Relaxed structures: B3P2As

One point defect at a time was put into B3P2As: B vacancy (site 3 of 4); As-on-B antisite (site 3 of 4). The perfect cell has 24 atoms. Its lattice was held, and the atoms relaxed.

B3P2As (Pmm2), relaxed in r2SCAN (VASP):
{"group": "Pmm2", "cell": {"a": 3.263, "b": 9.791, "c": 4.617}, "sites": [["As", "2h", 0.5, 0.3308, 0.2485], ["B", "1a", 0, 0, 0.0073], ["B", "1d", 0.5, 0.5, 0.5102], ["B", "2g", 0, 0.3321, 0.9832], ["B", "2h", 0.5, 0.1593, 0.5078], ["P", "1b", 0, 0.5, 0.7481], ["P", "1c", 0.5, 0, 0.2537], ["P", "2g", 0, 0.1632, 0.7509]]}

B3P2As (Pmm2), relaxed in PBEsol+D3 (GPAW):
{"group": "Pmm2", "cell": {"a": 3.243, "b": 9.73, "c": 4.588}, "sites": [["As", "2h", 0.5, 0.3307, 0.2487], ["B", "1a", 0, 0, 0.0073], ["B", "1d", 0.5, 0.5, 0.5103], ["B", "2g", 0, 0.332, 0.9829], ["B", "2h", 0.5, 0.1593, 0.5081], ["P", "1b", 0, 0.5, 0.7483], ["P", "1c", 0.5, 0, 0.2532], ["P", "2g", 0, 0.163, 0.7509]]}

B3P2As (Pmm2), relaxed in MS0 (VASP):
{"group": "Pmm2", "cell": {"a": 3.261, "b": 9.786, "c": 4.616}, "sites": [["As", "2h", 0.5, 0.3307, 0.2485], ["B", "1a", 0, 0, 0.0075], ["B", "1d", 0.5, 0.5, 0.5109], ["B", "2g", 0, 0.3321, 0.9824], ["B", "2h", 0.5, 0.1589, 0.5081], ["P", "1b", 0, 0.5, 0.7481], ["P", "1c", 0.5, 0, 0.2538], ["P", "2g", 0, 0.1632, 0.7509]]}

A neutral B vacancy (site 3 of 4) in B3P2As (Pmm2), 24-atom cell, relaxed in r2SCAN (VASP):
23
Lattice="-3.2634 0 -4.6171 3.2634 0 -4.6171 0 -9.7912 0" pbc="T T T"
B 0 -9.781 -9.187
B -1.637 -8.233 -6.885
B 1.637 -8.233 -6.885
B -1.65 -4.893 -6.867
B 1.65 -4.893 -6.867
B -1.649 -1.551 -6.882
B 1.649 -1.551 -6.882
P 0 -8.193 -5.772
P 0 -4.9 -5.797
P 0 -1.587 -5.786
B 0 -6.539 -4.694
B 0 -3.249 -4.749
B 0 -9.788 -4.585
P -1.629 -9.784 -3.452
P 1.629 -9.784 -3.452
As -1.628 -6.559 -3.47
As 1.628 -6.559 -3.47
As -1.591 -3.238 -3.462
As 1.591 -3.238 -3.462
P 0 -8.208 -1.157
P 0 -4.964 -1.141
P 0 -1.538 -1.142
B 0 -6.564 -0.067

A neutral B vacancy (site 3 of 4) in B3P2As (Pmm2), 24-atom cell, relaxed in PBEsol (Quantum ESPRESSO):
23
Lattice="-3.2565 0 -4.6071 3.2565 0 -4.6071 0 -9.7709 0" pbc="T T T"
B 0 -9.767 -9.165
B -1.632 -8.219 -6.865
B 1.632 -8.219 -6.865
B -1.643 -4.874 -6.851
B 1.643 -4.874 -6.851
B -1.642 -1.553 -6.867
B 1.642 -1.553 -6.867
P 0 -8.178 -5.756
P 0 -4.889 -5.782
P 0 -1.582 -5.771
B 0 -6.525 -4.684
B 0 -3.24 -4.734
B 0 -9.769 -4.572
As -1.625 -6.544 -3.458
As 1.625 -6.544 -3.458
As -1.625 -3.229 -3.48
As 1.625 -3.229 -3.48
P -1.625 -9.767 -3.443
P 1.625 -9.767 -3.443
P 0 -8.194 -1.152
P 0 -4.929 -1.132
P 0 -1.556 -1.136
B 0 -6.546 -0.071

A neutral B vacancy (site 3 of 4) in B3P2As (Pmm2), 24-atom cell, relaxed in MS0 (VASP):
23
Lattice="-3.2609 0 -4.6162 3.2609 0 -4.6162 0 -9.7857 0" pbc="T T T"
B 0 -9.77 -9.18
B -1.639 -8.233 -6.881
B 1.639 -8.233 -6.881
B -1.654 -4.897 -6.859
B 1.654 -4.897 -6.859
B -1.65 -1.538 -6.882
B 1.65 -1.538 -6.882
P 0 -8.188 -5.774
P 0 -4.9 -5.804
P 0 -1.583 -5.794
B 0 -3.247 -4.773
B 0 -6.535 -4.701
B 0 -9.782 -4.589
P -1.626 -9.777 -3.453
P 1.626 -9.777 -3.453
As -1.624 -6.557 -3.468
As 1.624 -6.557 -3.468
As -1.565 -3.237 -3.453
As 1.565 -3.237 -3.453
P 0 -8.205 -1.152
P 0 -4.967 -1.129
P 0 -1.532 -1.14
B 0 -6.568 -0.062

A neutral As-on-B antisite (site 3 of 4) in B3P2As (Pmm2), 24-atom cell, relaxed in r2SCAN (VASP):
24
Lattice="-3.2634 0 -4.6171 3.2634 0 -4.6171 0 -9.7912 0" pbc="T T T"
B 0 -9.689 -9.192
B -1.629 -8.234 -6.892
B 1.629 -8.234 -6.892
B -1.617 -4.982 -6.865
B 1.617 -4.982 -6.865
B -1.614 -1.47 -6.88
B 1.614 -1.47 -6.88
P 0 -8.195 -5.776
P 0 -4.917 -5.756
P 0 -1.576 -5.745
B 0 -6.557 -4.692
B 0 -3.251 -4.7
B 0 -9.774 -4.58
P -1.649 -9.755 -3.472
P 1.649 -9.755 -3.472
As -1.647 -6.589 -3.494
As 1.647 -6.589 -3.494
As -1.448 -3.237 -3.272
As 1.448 -3.237 -3.272
P 0 -5.242 -1.276
P 0 -1.232 -1.279
P 0 -8.207 -1.184
As 0 -3.245 -0.188
B 0 -6.654 -0.077

A neutral As-on-B antisite (site 3 of 4) in B3P2As (Pmm2), 24-atom cell, relaxed in PBEsol (Quantum ESPRESSO):
24
Lattice="-3.2565 0 -4.6071 3.2565 0 -4.6071 0 -9.7709 0" pbc="T T T"
B 0 -9.667 -9.164
B -1.624 -8.222 -6.873
B 1.624 -8.222 -6.873
B -1.605 -1.463 -6.861
B 1.605 -1.463 -6.861
B -1.609 -4.972 -6.849
B 1.609 -4.972 -6.849
P 0 -8.182 -5.762
P 0 -4.905 -5.74
P 0 -1.57 -5.73
B 0 -6.545 -4.685
B 0 -3.242 -4.695
B 0 -9.754 -4.566
P -1.645 -9.736 -3.467
P 1.645 -9.736 -3.467
As -1.643 -6.579 -3.485
As 1.643 -6.579 -3.485
As -1.445 -3.227 -3.261
As 1.445 -3.227 -3.261
P 0 -5.242 -1.283
P 0 -1.213 -1.287
P 0 -8.195 -1.187
As 0 -3.234 -0.197
B 0 -6.646 -0.077

A neutral As-on-B antisite (site 3 of 4) in B3P2As (Pmm2), 24-atom cell, relaxed in PBEsol+D3 (GPAW):
24
Lattice="-3.2429 0 -4.5879 3.2429 0 -4.5879 0 -9.73 0" pbc="T T T"
B 0 -9.627 -9.125
B -1.617 -8.185 -6.845
B 1.617 -8.185 -6.845
B -1.601 -4.95 -6.822
B 1.601 -4.95 -6.822
B -1.596 -1.461 -6.835
B 1.596 -1.461 -6.835
P 0 -8.147 -5.738
P 0 -4.886 -5.715
P 0 -1.564 -5.705
B 0 -6.518 -4.662
B 0 -3.229 -4.673
B 0 -9.713 -4.548
P -1.638 -9.695 -3.453
P 1.638 -9.695 -3.453
As -1.635 -6.551 -3.469
As 1.635 -6.551 -3.469
As -1.441 -3.215 -3.249
As 1.441 -3.215 -3.249
P 0 -5.217 -1.276
P 0 -1.209 -1.284
P 0 -8.159 -1.182
As 0 -3.219 -0.198
B 0 -6.617 -0.072

A neutral As-on-B antisite (site 3 of 4) in B3P2As (Pmm2), 24-atom cell, relaxed in MS0 (VASP):
24
Lattice="-3.2609 0 -4.6162 3.2609 0 -4.6162 0 -9.7857 0" pbc="T T T"
B 0 -9.683 -9.193
B -1.628 -8.233 -6.891
B 1.628 -8.233 -6.891
B -1.615 -4.983 -6.86
B 1.615 -4.983 -6.86
B -1.613 -1.461 -6.877
B 1.613 -1.461 -6.877
P 0 -8.189 -5.776
P 0 -4.914 -5.757
P 0 -1.574 -5.745
B 0 -6.552 -4.695
B 0 -3.249 -4.711
B 0 -9.768 -4.579
P -1.647 -9.749 -3.472
P 1.647 -9.749 -3.472
As -1.646 -6.586 -3.495
As 1.646 -6.586 -3.495
As -1.433 -3.235 -3.262
As 1.433 -3.235 -3.262
P 0 -5.232 -1.274
P 0 -1.245 -1.27
P 0 -8.203 -1.186
As 0 -3.248 -0.188
B 0 -6.651 -0.085
